Sr3Fe2O4I2 (I4/mmm)

Sr3Fe2O4I2 was built from Sr3Fe2O4Cl2 (I4/mmm) by replacing Cl by I.

Structure relaxed by r2SCAN in our DFT code. Also run on that structure: PBEsol+SOC (VASP). Relaxed separately: PBEsol (our DFT code).

Computing times, on virtual CPUs of a shared AMD EPYC server
Method | k-points | One run
r2SCAN (our DFT code) | 8×8×8 | 1.7 min on 2 CPUs
PBEsol (our DFT code) | 8×8×8 | 2 min on 1 CPU
PBEsol+SOC (VASP) | 8×8×8 | not given
SCAN+rVV10 (VASP) | 8×8×8 | not given
r2SCAN+rVV10 (our DFT code) | 8×8×8 | 65 s on 2 CPUs
HSEsol (our DFT code) | 8×8×8 | 98 s on 16 CPUs
HSE06 (VASP) | 4×4×4 | not given
PBEsol+DMFT (w2dynamics) | 8×8×8 | not given
One run is the wall time to compute the 11-atom cell from scratch, at fixed geometry with those k-points, plus any analysis of its bands, orbitals and charges, which differs between methods. DMFT's k-points and times are for primitive cells, which can have fewer atoms, and one run covers its bands and all the iterations of its loop.

r2SCAN tends to overstate a metal's moments. The formation energy's elemental references include the I2 molecule. Bulk Sr3Fe2O4I2 was computed with parallel spins. At its relaxed geometry under PBEsol, the lower of two antiparallel starts ends within 15 meV per magnetic atom, so the true order is left open. That test may not hold for r2SCAN, which finds much larger moments. A review of the runs doubts the band gap from HSE06 (our DFT code), HSEsol (our DFT code) and HSE06 (VASP), as the run may have ended in a false, metastable or unconverged electronic or spin state.

data_Sr3Fe2O4I2
_symmetry_space_group_name_H-M 'I4/mmm'
_symmetry_Int_Tables_number 139
_cell_length_a 4.045
_cell_length_b 4.045
_cell_length_c 27.064
_cell_angle_alpha 90
_cell_angle_beta 90
_cell_angle_gamma 90
loop_
_atom_site_label
_atom_site_fract_x
_atom_site_fract_y
_atom_site_fract_z
O1 0 0.5 0.0611
I1 0 0 0.3141
Fe1 0 0 0.4473
Sr1 0 0 0
Sr2 0 0 0.1219

At 0 K, PBEsol finds no imaginary vibration at the zone centre, though the machine-learned potential PET-OMat-S finds almost no stiffness against one strain.

Method | Formation energy (eV/atom) | Spin moment per atom (μB) | Volume per atom (Å³) | Bulk modulus (GPa)
r2SCAN | −2.162 | 0.70 | 20.12 | 34
PBEsol | −1.966 | 0.59 | 19.04 | 30
PBEsol+SOC | n/a | 0.62 | n/a | n/a

It has no band gap in r2SCAN, and the states at the Fermi level are mainly Fe d. It has none in HSEsol either. Local-orbital PBEsol in the program CP2K has no result, as it didn't converge within the allowed steps. The hybrid HSE06 in our DFT code has no result, as its electronic state failed the program's own checks. Dynamical mean-field theory (PBEsol+DMFT in w2dynamics; U = 7.2 eV and J = 0.82 eV on Fe d; a static U of 3 eV on I p and 8 eV on O p) describes the paramagnet at 600 K. Such results depend on U and J, and a gap is typically 0.6 eV off. The paramagnet is an insulator, whose states are 73% Fe d just below the gap and 89% just above. It has a gap of about 2.1 eV and unscreened d moments of up to 3.8 μB.